Relaxed structures: LaAlO3

A uniaxial stress strained LaAlO3 along [001]. Positive strain is tensile. Indices refer to the conventional cell of the ordered crystal (I4/mcm). The atoms and the rest of the lattice relaxed, so that the only stress is the imposed one.

LaAlO3 (I4/mcm), relaxed in RPBE (VASP):
{"group": "I4/mcm", "cell": {"a": 5.428, "c": 7.725}, "sites": [["Al", "4c", 0, 0, 0], ["La", "4b", 0, 0.5, 0.25], ["O", "4a", 0, 0, 0.25], ["O", "8h", 0.2146, 0.2854, 0]]}

LaAlO3 (I4/mcm), +1% uniaxial strain along [001], relaxed in PBE (Quantum ESPRESSO):
{"group": "I4/mcm", "cell": {"a": 5.367, "c": 7.739}, "sites": [["Al", "4c", 0, 0, 0], ["La", "4b", 0, 0.5, 0.25], ["O", "4a", 0, 0, 0.25], ["O", "8h", 0.2163, 0.2837, 0]]}

LaAlO3 (I4/mcm), +1% uniaxial strain along [001], relaxed in RPBE (VASP):
{"group": "I4/mcm", "cell": {"a": 5.413, "c": 7.798}, "sites": [["Al", "4c", 0, 0, 0], ["La", "4b", 0, 0.5, 0.25], ["O", "4a", 0, 0, 0.25], ["O", "8h", 0.2135, 0.2865, 0]]}

LaAlO3 (I4/mcm), +2% uniaxial strain along [001], relaxed in PBE (Quantum ESPRESSO):
{"group": "I4/mcm", "cell": {"a": 5.352, "c": 7.815}, "sites": [["Al", "4c", 0, 0, 0], ["La", "4b", 0, 0.5, 0.25], ["O", "4a", 0, 0, 0.25], ["O", "8h", 0.2149, 0.2851, 0]]}

LaAlO3 (I4/mcm), +2% uniaxial strain along [001], relaxed in RPBE (VASP):
{"group": "I4/mcm", "cell": {"a": 5.397, "c": 7.875}, "sites": [["Al", "4c", 0, 0, 0], ["La", "4b", 0, 0.5, 0.25], ["O", "4a", 0, 0, 0.25], ["O", "8h", 0.2124, 0.2876, 0]]}

LaAlO3 (I4/mcm), +3% uniaxial strain along [001], relaxed in PBE (Quantum ESPRESSO):
{"group": "I4/mcm", "cell": {"a": 5.338, "c": 7.892}, "sites": [["Al", "4c", 0, 0, 0], ["La", "4b", 0, 0.5, 0.25], ["O", "4a", 0, 0, 0.25], ["O", "8h", 0.2136, 0.2864, 0]]}

LaAlO3 (I4/mcm), +3% uniaxial strain along [001], relaxed in RPBE (VASP):
{"group": "I4/mcm", "cell": {"a": 5.382, "c": 7.953}, "sites": [["Al", "4c", 0, 0, 0], ["La", "4b", 0, 0.5, 0.25], ["O", "4a", 0, 0, 0.25], ["O", "8h", 0.2114, 0.2886, 0]]}
